Relaxed structures: BeOs2Si

Films of BeOs2Si with (110) faces were cut to different thicknesses. Each has the bulk's composition, and bare surfaces. Indices refer to the conventional cell of the ordered crystal (Fm-3m). The in-plane lattice was held at the bulk's, and all atoms relaxed.

BeOs2Si (Fm-3m), relaxed in PBEsol (VASP):
{"group": "Fm-3m", "cell": {"a": 5.728}, "sites": [["Be", "4b", 0, 0, 0.5], ["Os", "8c", 0.25, 0.25, 0.25], ["Si", "4a", 0, 0, 0]]}

The (110) surface of BeOs2Si (Fm-3m), 4.1 Å film, relaxed in PBEsol (VASP):
8
Lattice="4.05 0 0 0 5.7276 0 0 0 15.025" pbc="T T F"
Si 2.025 2.864 6.39
Be 2.025 0 6.537
Os 0 1.353 6.575
Os 0 4.374 6.575
Os 2.025 1.511 8.45
Be 0 2.864 8.488
Os 2.025 4.217 8.45
Si 0 0 8.635

The (110) surface of BeOs2Si (Fm-3m), 6.1 Å film, relaxed in PBEsol (VASP):
12
Lattice="4.05 0 0 0 5.7276 0 0 0 17.05" pbc="T T F"
Si 2.025 2.864 6.458
Be 2.025 0 6.552
Os 0 1.393 6.572
Os 0 4.334 6.572
Si 0 0 8.525
Os 2.025 1.457 8.525
Be 0 2.864 8.525
Os 2.025 4.27 8.525
Be 2.025 0 10.498
Os 0 1.393 10.478
Os 0 4.334 10.478
Si 2.025 2.864 10.592

The (110) surface of BeOs2Si (Fm-3m), 8.1 Å film, relaxed in PBEsol (VASP):
16
Lattice="4.05 0 0 0 5.7276 0 0 0 19.075" pbc="T T F"
Be 2.025 0 6.512
Si 2.025 2.864 6.471
Os 0 1.388 6.555
Os 0 4.34 6.555
Si 0 0 8.55
Os 2.025 1.436 8.548
Be 0 2.864 8.498
Os 2.025 4.292 8.548
Os 0 1.428 10.527
Si 2.025 2.864 10.525
Os 0 4.299 10.527
Be 2.025 0 10.577
Os 2.025 1.476 12.52
Os 2.025 4.251 12.52
Si 0 0 12.604
Be 0 2.864 12.564
